Relaxed structures: MnAlB

In MnAlB, a fraction x of the Mn atoms was replaced by Cr. Every composition used one cell of 12 atoms with 4 of these sites, and the atoms and the lattice relaxed.

MnAlB (P2/m), relaxed in PBEsol:
{"group": "P2/m", "cell": {"a": 2.794, "b": 2.784, "c": 8.447, "beta": 99.51}, "sites": [["Al", "2n", 0.4212, 0.5, 0.8426], ["B", "2n", 0.2803, 0.5, 0.5607], ["Mn", "2m", 0.1812, 0, 0.3623]]}

MnAlB (P2/m), relaxed in HSE06:
{"group": "P2/m", "cell": {"a": 2.8, "b": 2.793, "c": 8.364, "beta": 99.63}, "sites": [["Al", "2n", 0.4212, 0.5, 0.843], ["B", "2n", 0.2809, 0.5, 0.5619], ["Mn", "2m", 0.1829, 0, 0.3656]]}

Mn3CrAl4B4 (Cm), relaxed in HSE06:
{"group": "Cm", "cell": {"a": 5.603, "b": 5.631, "c": 8.418, "beta": 100.1}, "sites": [["Al", "4b", 0.2162, 0.2498, 0.841], ["Al", "4b", 0.2839, 0.2492, 0.1603], ["B", "4b", 0.1412, 0.2498, 0.5615], ["B", "4b", 0.3591, 0.2498, 0.4395], ["Cr", "2a", 0.4105, 0, 0.634], ["Mn", "2a", 0.0891, 0, 0.3654], ["Mn", "2a", 0.0902, 0.5, 0.3645], ["Mn", "2a", 0.4093, 0.5, 0.6315]]}

MnCrAl2B2 (C2/m), relaxed in HSE06:
{"group": "C2/m", "cell": {"a": 5.628, "b": 5.669, "c": 8.443, "beta": 99.77}, "sites": [["Al", "8j", 0.2116, 0.2499, 0.8377], ["B", "8j", 0.1403, 0.2493, 0.56], ["Cr", "4i", 0.0901, 0.5, 0.3641], ["Mn", "4i", 0.0911, 0, 0.3676]]}

MnCr3Al4B4 (Cm), relaxed in HSE06:
{"group": "Cm", "cell": {"a": 5.651, "b": 5.668, "c": 8.469, "beta": 99.6}, "sites": [["Al", "4b", 0.2102, 0.2497, 0.8408], ["Al", "4b", 0.2901, 0.2501, 0.1606], ["B", "4b", 0.1402, 0.2482, 0.5605], ["B", "4b", 0.3595, 0.2504, 0.4382], ["Cr", "2a", 0.0908, 0.5, 0.3651], ["Cr", "2a", 0.4077, 0.5, 0.6336], ["Cr", "2a", 0.4095, 0, 0.6342], ["Mn", "2a", 0.0919, 0, 0.3669]]}

CrAlB (P2/m), relaxed in PBEsol:
{"group": "P2/m", "cell": {"a": 2.849, "b": 2.848, "c": 8.509, "beta": 99.5}, "sites": [["Al", "2n", 0.4178, 0.5, 0.841], ["B", "2n", 0.2793, 0.5, 0.5594], ["Cr", "2m", 0.1834, 0, 0.3651]]}

CrAlB (P2/m), relaxed in HSE06:
{"group": "P2/m", "cell": {"a": 2.837, "b": 2.841, "c": 8.506, "beta": 99.48}, "sites": [["Al", "2n", 0.4173, 0.5, 0.8395], ["B", "2n", 0.2801, 0.5, 0.5608], ["Cr", "2m", 0.1838, 0, 0.3662]]}
